Relaxed structures: Al2S3

In Al2S3, one S atom in 24 (3-fold site) was replaced by Br, Sb or Te. All runs used one cell of 40 atoms, in which the atoms and the lattice relaxed.

Al2S3 (I41md), relaxed in r2SCAN+rVV10:
{"group": "I4_1md", "cell": {"a": 6.708, "c": 10.484}, "sites": [["Al", "8b", 0, 0.2293, 0.7497], ["S", "4a", 0, 0, 0.3809], ["S", "8b", 0, 0.2502, 0.9657]]}

Br substituting for S (3-fold site) in Al2S3 (I41md), 1 in 24, relaxed in r2SCAN:
40
Lattice="6.7713 -6.7607 -0.0224 -6.7713 -6.7607 -0.0224 0 6.7249 -10.5538" pbc="T T T"
Al 0 1.521 -10.57
S -3.411 -3.442 -9.197
S 3.411 -3.442 -9.197
Br 0 -5.142 -8.297
S 0 -1.707 -8.325
S 0 1.656 -8.3
S 0 5.024 -8.3
Al -1.689 -3.17 -7.882
Al 1.689 -3.17 -7.882
Al -1.528 3.338 -7.932
Al 1.528 3.338 -7.932
S -3.406 -0.04 -6.511
S 3.406 -0.04 -6.511
S -5.072 -3.424 -5.688
S 5.072 -3.424 -5.688
S -1.713 -3.388 -5.646
S 1.713 -3.388 -5.646
Al -3.396 -4.958 -5.308
Al 3.396 -4.958 -5.308
Al -3.429 -1.865 -5.269
Al 3.429 -1.865 -5.269
S 0 -6.743 -3.885
S 0 -0.065 -3.861
S -3.406 -5.103 -3.041
S 3.406 -5.103 -3.041
S -3.422 -1.706 -3.006
S 3.422 -1.706 -3.006
Al -4.918 -6.81 -2.684
Al -1.836 -6.755 -2.661
Al 1.836 -6.755 -2.661
Al 4.918 -6.81 -2.684
S 0 -10.125 -1.268
S 0 -3.39 -1.265
S -5.08 -6.807 -0.404
S 5.08 -6.807 -0.404
S -1.686 -6.735 -0.389
S 1.686 -6.735 -0.389
Al 0 -12.05 -0.239
Al 0 -8.268 -0.064
Al 0 -1.584 -0.013

Br substituting for S (3-fold site) in Al2S3 (I41md), 1 in 24, relaxed in PBEsol:
40
Lattice="6.7256 -6.7087 -0.0355 -6.7256 -6.7087 -0.0355 0 6.6528 -10.5472" pbc="T T T"
S -3.378 -3.395 -9.221
S 3.378 -3.395 -9.221
Br 0 -5.131 -8.308
S 0 -1.671 -8.326
S 0 1.613 -8.303
S 0 5.005 -8.286
Al -1.666 -3.173 -7.878
Al 1.666 -3.173 -7.878
Al -1.523 3.306 -7.926
Al 1.523 3.306 -7.926
S -3.389 -0.064 -6.539
S 3.389 -0.064 -6.539
S -5.064 -3.42 -5.69
S 5.064 -3.42 -5.69
S -1.683 -3.381 -5.638
S 1.683 -3.381 -5.638
Al -3.376 -4.945 -5.321
Al 3.376 -4.945 -5.321
Al -3.412 -1.869 -5.26
Al 3.412 -1.869 -5.26
S 0 -6.699 -3.93
S 0 -0.07 -3.887
S -3.383 -5.056 -3.052
S 3.383 -5.056 -3.052
S -3.404 -1.738 -2.992
S 3.404 -1.738 -2.992
Al -4.884 -6.778 -2.7
Al 4.884 -6.778 -2.7
Al -1.82 -6.719 -2.677
Al 1.82 -6.719 -2.677
S 0 -10.027 -1.328
S 0 -3.351 -1.299
S -5.024 -6.744 -0.414
S -1.696 -6.684 -0.397
S 1.696 -6.684 -0.397
S 5.024 -6.744 -0.414
Al 0 -11.944 -0.269
Al 0 -8.203 -0.072
Al 0 -5.157 -0.031
Al 0 -1.564 -0.012

Br substituting for S (3-fold site) in Al2S3 (I41md), 1 in 24, relaxed in r2SCAN+rVV10:
40
Lattice="6.7342 -6.7263 -0.0185 -6.7342 -6.7263 -0.0185 0 6.6965 -10.4448" pbc="T T T"
S -3.39 -3.449 -9.135
S 3.39 -3.449 -9.135
Br 0 -5.109 -8.173
S 0 -1.677 -8.216
S 0 1.642 -8.196
S 0 5.012 -8.198
Al -1.526 3.324 -7.852
Al 1.526 3.324 -7.852
Al -1.689 -3.136 -7.796
Al 1.689 -3.136 -7.796
S -3.387 -0.04 -6.478
S 3.387 -0.04 -6.478
S -5.055 -3.404 -5.608
S -1.688 -3.37 -5.565
S 1.688 -3.37 -5.565
S 5.055 -3.404 -5.608
Al -3.375 -4.933 -5.253
Al 3.375 -4.933 -5.253
Al -3.406 -1.852 -5.214
Al 3.406 -1.852 -5.214
S 0 -6.717 -3.877
S 0 -0.063 -3.854
S -3.384 -5.064 -2.99
S 3.384 -5.064 -2.99
S -3.402 -1.704 -2.955
S 3.402 -1.704 -2.955
Al -4.894 -6.769 -2.652
Al 4.894 -6.769 -2.652
Al -1.823 -6.72 -2.633
Al 1.823 -6.72 -2.633
S 0 -10.074 -1.279
S 0 -3.37 -1.284
S -5.043 -6.761 -0.375
S 5.043 -6.761 -0.375
S -1.687 -6.703 -0.364
S 1.687 -6.703 -0.364
Al 0 -11.976 -0.209
Al 0 -8.23 -0.056
Al 0 -5.173 -0.016
Al 0 -1.574 -0.016

Br substituting for S (3-fold site) in Al2S3 (I41md), 1 in 24, relaxed in HSE06:
40
Lattice="6.7551 -6.7523 -0.0409 -6.7551 -6.7523 -0.0409 0 6.6881 -10.6845" pbc="T T T"
S -3.384 -3.468 -9.289
S 3.384 -3.468 -9.289
Br 0 -5.13 -8.45
S 0 -1.714 -8.463
S 0 1.639 -8.445
S 0 4.994 -8.429
Al -1.684 -3.161 -7.962
Al 1.684 -3.161 -7.962
Al -1.529 3.311 -8.022
Al 1.529 3.311 -8.022
S -3.39 -0.064 -6.578
S 3.39 -0.064 -6.578
S -5.057 -3.443 -5.795
S 5.057 -3.443 -5.795
S -1.704 -3.41 -5.74
S 1.704 -3.41 -5.74
Al -3.385 -4.975 -5.393
Al 3.385 -4.975 -5.393
Al -3.417 -1.891 -5.343
Al 3.417 -1.891 -5.343
S 0 -6.758 -3.941
S 0 -0.045 -3.897
S -3.392 -5.106 -3.123
S 3.392 -5.106 -3.123
S -3.405 -1.711 -3.076
S 3.405 -1.711 -3.076
Al -4.902 -6.805 -2.746
Al -1.836 -6.764 -2.725
Al 1.836 -6.764 -2.725
Al 4.902 -6.805 -2.746
S 0 -10.112 -1.292
S 0 -3.381 -1.254
S -5.073 -6.777 -0.462
S 5.073 -6.777 -0.462
S -1.676 -6.75 -0.445
S 1.676 -6.75 -0.445
Al 0 -12.025 -0.246
Al 0 -8.271 -0.073
Al 0 -5.213 -0.034
Al 0 -1.565 -0.016

Sb substituting for S (3-fold site) in Al2S3 (I41md), 1 in 24, spin-polarized, relaxed in r2SCAN:
40
Lattice="6.8295 -6.7239 -0.0943 -6.8295 -6.7239 -0.0943 0 6.576 -10.6841" pbc="T T T"
Al 0 1.31 -10.713
S -3.49 -3.345 -9.334
S 3.49 -3.345 -9.334
S 0 -2.005 -8.606
S 0 4.871 -8.502
Sb 0 -5.428 -8.365
S 0 1.538 -8.421
Al -1.718 -3.487 -8.038
Al 1.718 -3.487 -8.038
Al -1.544 3.224 -8.012
Al 1.544 3.224 -8.012
S -3.48 0.046 -6.585
S 3.48 0.046 -6.585
S -5.137 -3.408 -5.834
S 5.137 -3.408 -5.834
S -1.789 -3.284 -5.769
S 1.789 -3.284 -5.769
Al -3.407 -4.884 -5.398
Al 3.407 -4.884 -5.398
Al -3.511 -1.811 -5.405
Al 3.511 -1.811 -5.405
S 0 -6.65 -3.959
S 0 -0.104 -3.982
S -3.455 -5.091 -3.142
S 3.455 -5.091 -3.142
S -3.488 -1.691 -3.135
S 3.488 -1.691 -3.135
Al -4.979 -6.816 -2.864
Al 4.979 -6.816 -2.864
Al -1.85 -6.714 -2.754
Al 1.85 -6.714 -2.754
S 0 -10.129 -1.507
S 0 -3.466 -1.292
S -5.146 -6.828 -0.611
S 5.146 -6.828 -0.611
S -1.679 -6.793 -0.476
S 1.679 -6.793 -0.476
Al 0 -11.987 -0.297
Al 0 -8.367 -0.192
Al 0 -1.612 -0.119

Sb substituting for S (3-fold site) in Al2S3 (I41md), 1 in 24, spin-polarized, relaxed in PBEsol:
40
Lattice="6.7875 -6.6677 -0.0937 -6.7875 -6.6677 -0.0937 0 6.5209 -10.607" pbc="T T T"
Al 0 1.29 -10.63
S -3.473 -3.322 -9.312
S 3.473 -3.322 -9.312
S 0 -2.003 -8.542
S 0 4.84 -8.429
S 0 1.49 -8.334
Sb 0 -5.454 -8.246
Al -1.715 -3.493 -7.992
Al 1.715 -3.493 -7.992
Al -1.545 3.181 -7.949
Al 1.545 3.181 -7.949
S -3.478 0.076 -6.582
S 3.478 0.076 -6.582
S -5.125 -3.369 -5.771
S 5.125 -3.369 -5.771
S -1.753 -3.234 -5.723
S 1.753 -3.234 -5.723
Al -3.49 -1.771 -5.378
Al 3.49 -1.771 -5.378
Al -3.375 -4.828 -5.349
Al 3.375 -4.828 -5.349
S 0 -6.581 -3.965
S 0 -0.098 -3.989
S -3.433 -5.012 -3.09
S 3.433 -5.012 -3.09
S -3.465 -1.687 -3.105
S 3.465 -1.687 -3.105
Al -4.954 -6.746 -2.839
Al 4.954 -6.746 -2.839
Al -1.834 -6.648 -2.73
Al 1.834 -6.648 -2.73
S 0 -10.066 -1.542
S 0 -3.452 -1.322
S -5.093 -6.773 -0.583
S 5.093 -6.773 -0.583
S -1.691 -6.75 -0.452
S 1.691 -6.75 -0.452
Al 0 -11.881 -0.259
Al 0 -8.318 -0.206
Al 0 -1.607 -0.127

Sb substituting for S (3-fold site) in Al2S3 (I41md), 1 in 24, spin-polarized, relaxed in r2SCAN+rVV10:
40
Lattice="6.7943 -6.6873 -0.0909 -6.7943 -6.6873 -0.0909 0 6.5442 -10.5813" pbc="T T T"
Al 0 1.307 -10.606
S -3.474 -3.334 -9.278
S 3.474 -3.334 -9.278
S 0 -1.986 -8.509
S 0 4.851 -8.409
S 0 1.515 -8.32
Sb 0 -5.422 -8.244
Al -1.711 -3.473 -7.967
Al 1.711 -3.473 -7.967
Al -1.541 3.202 -7.935
Al 1.541 3.202 -7.935
S -3.445 0.053 -6.55
S 3.445 0.053 -6.55
S -5.12 -3.381 -5.76
S 5.12 -3.381 -5.76
S -1.766 -3.262 -5.702
S 1.766 -3.262 -5.702
Al -3.489 -1.793 -5.355
Al 3.489 -1.793 -5.355
Al -3.388 -4.852 -5.342
Al 3.388 -4.852 -5.342
S 0 -0.094 -3.97
S 0 -6.615 -3.947
S -3.435 -5.045 -3.09
S 3.435 -5.045 -3.09
S -3.469 -1.687 -3.089
S 3.469 -1.687 -3.089
Al -4.955 -6.771 -2.832
Al 4.955 -6.771 -2.832
Al -1.839 -6.672 -2.724
Al 1.839 -6.672 -2.724
S 0 -10.078 -1.519
S 0 -3.451 -1.31
S -5.109 -6.788 -0.584
S 5.109 -6.788 -0.584
S -1.682 -6.757 -0.452
S 1.682 -6.757 -0.452
Al 0 -11.915 -0.274
Al 0 -8.325 -0.193
Al 0 -1.605 -0.123

Sb substituting for S (3-fold site) in Al2S3 (I41md), 1 in 24, spin-polarized, relaxed in HSE06:
40
Lattice="6.8331 -6.7233 -0.0964 -6.8331 -6.7233 -0.0964 0 6.5726 -10.7246" pbc="T T T"
Al 0 1.306 -10.751
S -3.493 -3.344 -9.36
S 3.493 -3.344 -9.36
S 0 -2.017 -8.648
S 0 1.539 -8.458
S 0 4.868 -8.537
Sb 0 -5.42 -8.416
Al -1.725 -3.49 -8.065
Al 1.725 -3.49 -8.065
Al -1.544 3.222 -8.041
Al 1.544 3.222 -8.041
S -3.5 0.049 -6.605
S 3.5 0.049 -6.605
S -5.136 -3.41 -5.863
S 5.136 -3.41 -5.863
S -1.797 -3.281 -5.797
S 1.797 -3.281 -5.797
Al -3.408 -4.886 -5.419
Al 3.408 -4.886 -5.419
Al -3.518 -1.807 -5.428
Al 3.518 -1.807 -5.428
S 0 -6.645 -3.966
S 0 -0.11 -3.989
S -3.458 -5.096 -3.162
S 3.458 -5.096 -3.162
S -3.491 -1.688 -3.156
S 3.491 -1.688 -3.156
Al -4.984 -6.819 -2.876
Al 4.984 -6.819 -2.876
Al -1.848 -6.714 -2.764
Al 1.848 -6.714 -2.764
S 0 -10.13 -1.51
S 0 -3.467 -1.285
S -5.153 -6.828 -0.622
S 5.153 -6.828 -0.622
S -1.675 -6.795 -0.485
S 1.675 -6.795 -0.485
Al 0 -11.989 -0.308
Al 0 -8.372 -0.194
Al 0 -1.615 -0.114

Te substituting for S (3-fold site) in Al2S3 (I41md), 1 in 24, relaxed in r2SCAN:
40
Lattice="6.7782 -6.7943 -0.068 -6.7782 -6.7943 -0.068 0 6.6873 -10.6176" pbc="T T T"
Al 0 1.392 -10.654
S -3.404 -3.418 -9.268
S 3.404 -3.418 -9.268
S 0 -1.815 -8.462
S 0 4.872 -8.457
S 0 1.565 -8.371
Te 0 -5.458 -8.178
Al -1.607 -3.408 -7.992
Al 1.607 -3.408 -7.992
Al -1.548 3.251 -7.993
Al 1.548 3.251 -7.993
S -3.425 0.037 -6.536
S 3.425 0.037 -6.536
S -5.084 -3.432 -5.785
S 5.084 -3.432 -5.785
S -1.751 -3.324 -5.718
S 1.751 -3.324 -5.718
Al -3.378 -4.93 -5.363
Al 3.378 -4.93 -5.363
Al -3.461 -1.829 -5.363
Al 3.461 -1.829 -5.363
S 0 -6.749 -3.954
S 0 -0.062 -3.943
S -3.413 -5.132 -3.101
S 3.413 -5.132 -3.101
S -3.442 -1.687 -3.092
S 3.442 -1.687 -3.092
Al -4.937 -6.848 -2.794
Al 4.937 -6.848 -2.794
Al -1.835 -6.78 -2.731
Al 1.835 -6.78 -2.731
S 0 -10.234 -1.332
S 0 -3.487 -1.299
S -5.108 -6.879 -0.532
S 5.108 -6.879 -0.532
S -1.673 -6.835 -0.46
S 1.673 -6.835 -0.46
Al 0 -12.118 -0.174
Al 0 -8.396 -0.113
Al 0 -1.639 -0.106

Te substituting for S (3-fold site) in Al2S3 (I41md), 1 in 24, relaxed in PBEsol:
40
Lattice="6.7319 -6.7507 -0.0702 -6.7319 -6.7507 -0.0702 0 6.6402 -10.5423" pbc="T T T"
Al 0 1.373 -10.576
S -3.379 -3.404 -9.245
S 3.379 -3.404 -9.245
S 0 -1.791 -8.393
S 0 4.848 -8.383
S 0 1.518 -8.289
Te 0 -5.46 -8.088
Al -1.598 -3.4 -7.941
Al 1.598 -3.4 -7.941
Al -1.544 3.214 -7.936
Al 1.544 3.214 -7.936
S -3.43 0.053 -6.53
S 3.43 0.053 -6.53
S -5.071 -3.41 -5.73
S 5.071 -3.41 -5.73
S -1.715 -3.286 -5.664
S 1.715 -3.286 -5.664
Al -3.344 -4.892 -5.322
Al 3.344 -4.892 -5.322
Al -3.444 -1.803 -5.333
Al 3.444 -1.803 -5.333
S 0 -6.69 -3.972
S 0 -0.065 -3.954
S -3.392 -5.071 -3.057
S 3.392 -5.071 -3.057
S -3.423 -1.691 -3.059
S 3.423 -1.691 -3.059
Al -4.907 -6.801 -2.777
Al 4.907 -6.801 -2.777
Al -1.817 -6.728 -2.716
Al 1.817 -6.728 -2.716
S 0 -10.184 -1.36
S 0 -3.478 -1.33
S -5.051 -6.843 -0.51
S 5.051 -6.843 -0.51
S -1.684 -6.801 -0.442
S 1.684 -6.801 -0.442
Al 0 -12.046 -0.16
Al 0 -8.357 -0.121
Al 0 -1.642 -0.111

Te substituting for S (3-fold site) in Al2S3 (I41md), 1 in 24, relaxed in r2SCAN+rVV10:
40
Lattice="6.7429 -6.7625 -0.0672 -6.7429 -6.7625 -0.0672 0 6.6562 -10.5156" pbc="T T T"
Al 0 1.386 -10.551
S -3.385 -3.409 -9.211
S 3.385 -3.409 -9.211
S 0 -1.796 -8.367
S 0 4.851 -8.365
S 0 1.541 -8.272
Te 0 -5.446 -8.074
Al -1.599 -3.394 -7.918
Al 1.599 -3.394 -7.918
Al -1.543 3.228 -7.918
Al 1.543 3.228 -7.918
S -3.401 0.042 -6.501
S 3.401 0.042 -6.501
S -5.068 -3.413 -5.715
S 5.068 -3.413 -5.715
S -1.73 -3.304 -5.648
S 1.73 -3.304 -5.648
Al -3.358 -4.904 -5.31
Al 3.358 -4.904 -5.31
Al -3.444 -1.815 -5.313
Al 3.444 -1.815 -5.313
S 0 -6.716 -3.946
S 0 -0.056 -3.934
S -3.396 -5.093 -3.052
S 3.396 -5.093 -3.052
S -3.426 -1.686 -3.047
S 3.426 -1.686 -3.047
Al -4.913 -6.812 -2.768
Al 4.913 -6.812 -2.768
Al -1.824 -6.745 -2.705
Al 1.824 -6.745 -2.705
S 0 -10.19 -1.346
S 0 -3.475 -1.318
S -5.07 -6.849 -0.51
S 5.07 -6.849 -0.51
S -1.676 -6.804 -0.44
S 1.676 -6.804 -0.44
Al 0 -12.061 -0.166
Al 0 -8.36 -0.115
Al 0 -1.636 -0.111

Te substituting for S (3-fold site) in Al2S3 (I41md), 1 in 24, relaxed in HSE06:
40
Lattice="6.7801 -6.7927 -0.0686 -6.7801 -6.7927 -0.0686 0 6.6851 -10.6581" pbc="T T T"
Al 0 1.392 -10.693
S -3.406 -3.419 -9.294
S 3.406 -3.419 -9.294
S 0 -1.822 -8.5
S 0 4.871 -8.491
S 0 1.569 -8.408
Te 0 -5.455 -8.221
Al -1.611 -3.412 -8.021
Al 1.611 -3.412 -8.021
Al -1.55 3.251 -8.021
Al 1.55 3.251 -8.021
S -3.44 0.04 -6.555
S 3.44 0.04 -6.555
S -5.082 -3.432 -5.813
S 5.082 -3.432 -5.813
S -1.756 -3.321 -5.747
S 1.756 -3.321 -5.747
Al -3.377 -4.931 -5.382
Al 3.377 -4.931 -5.382
Al -3.464 -1.825 -5.383
Al 3.464 -1.825 -5.383
S 0 -6.745 -3.96
S 0 -0.063 -3.949
S -3.414 -5.135 -3.119
S 3.414 -5.135 -3.119
S -3.443 -1.682 -3.111
S 3.443 -1.682 -3.111
Al -4.941 -6.846 -2.803
Al 4.941 -6.846 -2.803
Al -1.833 -6.779 -2.74
Al 1.833 -6.779 -2.74
S 0 -10.234 -1.33
S 0 -3.486 -1.293
S -5.113 -6.877 -0.54
S 5.113 -6.877 -0.54
S -1.669 -6.835 -0.468
S 1.669 -6.835 -0.468
Al 0 -12.114 -0.175
Al 0 -8.399 -0.112
Al 0 -1.639 -0.102
